Relaxed structures: Zn2STe

Films of Zn2STe with (11-20) faces were cut to different thicknesses. Each has the bulk's composition, and bare surfaces. The in-plane lattice was held at the bulk's, and all atoms relaxed.

The (11-20) surface of Zn2STe (P3m1), 4.0 Å film, relaxed in PBEsol (GPAW):
8
Lattice="6.6344 0 0 0 6.9828 0 0 0 15.019" pbc="T T F"
Te 0.947 5.88 6.081
S 4.282 1.095 6.611
Zn 3.265 6.126 7.133
Zn 6.434 0.865 7.254
Zn 6.434 4.356 7.765
Zn 3.265 2.635 7.886
S 4.282 4.587 8.408
Te 0.947 2.388 8.938

The (11-20) surface of Zn2STe (P3m1), 6.1 Å film, relaxed in PBEsol (GPAW):
12
Lattice="6.6344 0 0 0 6.9828 0 0 0 17.038" pbc="T T F"
Te 0.884 5.636 6.18
S 4.197 1.205 6.564
Zn 6.383 0.803 6.877
Zn 3.234 6.191 7.017
Zn 3.614 2.324 8.519
Te 0.944 2.385 8.519
S 4.228 4.688 8.519
Zn 6.598 4.828 8.519
Zn 3.234 6.191 10.021
Zn 6.383 0.803 10.161
S 4.197 1.205 10.474
Te 0.884 5.636 10.858

The (11-20) surface of Zn2STe (P3m1), 8.1 Å film, relaxed in PBEsol (GPAW):
16
Lattice="6.6344 0 0 0 6.9828 0 0 0 19.0569" pbc="T T F"
Te 0.887 5.692 6.034
S 4.186 1.153 6.692
Zn 6.374 0.752 6.999
Zn 3.159 6.16 7.112
Zn 6.552 4.777 8.271
S 4.217 4.665 8.523
Zn 3.57 2.349 8.553
Te 0.91 2.382 8.596
S 4.217 1.174 10.534
Zn 3.57 5.84 10.504
Te 0.91 5.874 10.46
Zn 6.552 1.285 10.786
Zn 3.159 2.669 11.945
Zn 6.374 4.243 12.058
S 4.186 4.645 12.365
Te 0.887 2.201 13.023
